Relaxed structures: LiNbO3

In LiNbO3, one O atom in 24 was replaced by H, N or F. All runs used one cell of 40 atoms, in which the atoms and the lattice relaxed.

H substituting for O in LiNbO3 (R-3), 1 in 24, spin-polarized, relaxed in PBEsol:
40
Lattice="0.0744 5.9486 4.6842 -5.1691 2.9906 -4.7873 -5.2118 -3.1011 4.7637" pbc="T T T"
Nb -5.19 2.955 -2.748
O -4.544 1.573 -1.288
O -6.745 3.101 -1.339
O -4.286 4.31 -1.307
Li -7.842 1.453 -0.417
Li -5.123 6.074 -0.439
Li -2.61 1.444 -0.343
Li -5.002 3.19 0.205
O -1.03 1.334 1.239
O -8.275 2.744 1.177
O -3.245 2.885 1.227
O -6.002 4.615 1.238
O -3.549 5.808 1.205
O -5.785 7.337 1.152
O -8.673 0.082 1.269
O -3.527 0.145 1.259
H -6.239 1.134 1.362
Nb -7.727 4.379 2.01
Nb -2.511 4.459 2.007
Nb -5.111 -0.238 2.184
Nb -5.132 5.917 2.627
Nb -7.803 1.376 2.672
Nb -2.616 1.489 2.664
O -9.267 4.481 3.342
O -6.757 0.017 3.439
O -7.036 2.931 3.412
O -4.097 4.587 3.44
O -6.837 5.714 3.412
O -1.625 5.776 3.384
O -4.295 1.279 3.456
O -1.892 3.044 3.452
O -4.511 -1.511 3.627
Li -5.185 2.926 4.334
Li -7.703 4.379 5.024
Li -2.561 4.375 5.002
Li -5.191 -0.173 5.13
O -5.865 4.228 5.894
O -6.029 1.473 5.988
O -3.552 2.759 5.954
Nb -5.159 2.913 7.309

N substituting for O in LiNbO3 (R-3), 1 in 24, spin-polarized, relaxed in PBEsol:
40
Lattice="-0.0026 5.9668 4.693 -5.2045 3.0391 -4.7598 -5.1973 -3.0318 4.7563" pbc="T T T"
Nb -5.181 3.037 -2.715
O -4.514 1.606 -1.295
O -6.785 3.156 -1.31
O -4.328 4.299 -1.309
Li -2.61 1.492 -0.353
Li -5.215 5.997 -0.38
Li -7.858 1.596 -0.345
Li -5.165 3.025 0.235
N -6.258 1.377 1.24
O -1.021 1.354 1.248
O -3.264 2.907 1.227
O -6.115 4.697 1.214
O -3.629 5.851 1.206
O -5.867 7.413 1.206
O -8.668 0.186 1.251
O -3.473 0.16 1.262
O -8.554 2.939 1.265
Nb -7.814 4.477 2.006
Nb -2.617 4.492 2.023
Nb -5.168 -0.049 2.073
Nb -2.59 1.486 2.649
Nb -5.218 5.999 2.632
Nb -7.764 1.455 2.703
O -4.316 1.301 3.427
O -7.08 3.058 3.423
O -4.183 4.625 3.423
O -6.901 5.791 3.442
O -1.707 5.774 3.442
O -4.528 -1.461 3.512
O -6.771 0.093 3.522
O -1.937 3.061 3.452
O -9.368 4.612 3.456
Li -5.185 2.993 4.381
Li -7.81 4.49 5.034
Li -2.574 4.461 5.048
Li -5.241 -0.047 5.111
O -6.1 1.657 6
O -3.634 2.825 5.996
O -5.878 4.373 5.976
Nb -5.198 2.923 7.415

F substituting for O in LiNbO3 (R-3), 1 in 24, spin-polarized, relaxed in PBEsol:
40
Lattice="0.0111 5.9883 4.7373 -5.2296 2.9972 -4.7534 -5.1995 -2.9926 4.7231" pbc="T T T"
Nb -5.294 2.995 -2.713
O -4.58 1.599 -1.264
O -6.826 3.148 -1.347
O -4.357 4.324 -1.218
Li -7.862 1.53 -0.439
Li -2.595 1.48 -0.335
Li -5.278 6.001 -0.307
Li -5.071 3.058 0.324
O -3.544 0.222 1.249
F -6.156 1.416 1.209
O -1.014 1.408 1.239
O -8.427 2.89 1.22
O -6.063 4.702 1.242
O -5.896 7.415 1.229
O -8.737 0.241 1.269
O -3.265 2.934 1.287
O -3.609 5.907 1.31
Nb -7.759 4.505 2.024
Nb -2.548 4.569 2.121
Nb -5.13 -0.181 2.191
Nb -2.646 1.571 2.636
Nb -7.92 1.512 2.676
Nb -5.187 5.986 2.698
O -4.493 -1.465 3.425
O -6.801 0.15 3.355
O -7.134 3.061 3.432
O -9.411 4.547 3.42
O -4.311 1.291 3.485
O -1.915 3.099 3.485
O -4.228 4.598 3.481
O -6.925 5.788 3.45
O -1.747 5.823 3.542
Li -5.262 2.958 4.335
Li -5.166 0.027 5.14
Li -7.824 4.494 5.059
Li -2.614 4.509 5.064
O -6.061 1.665 5.864
O -3.559 2.86 6.003
O -5.898 4.397 5.98
Nb -5.246 2.819 7.316
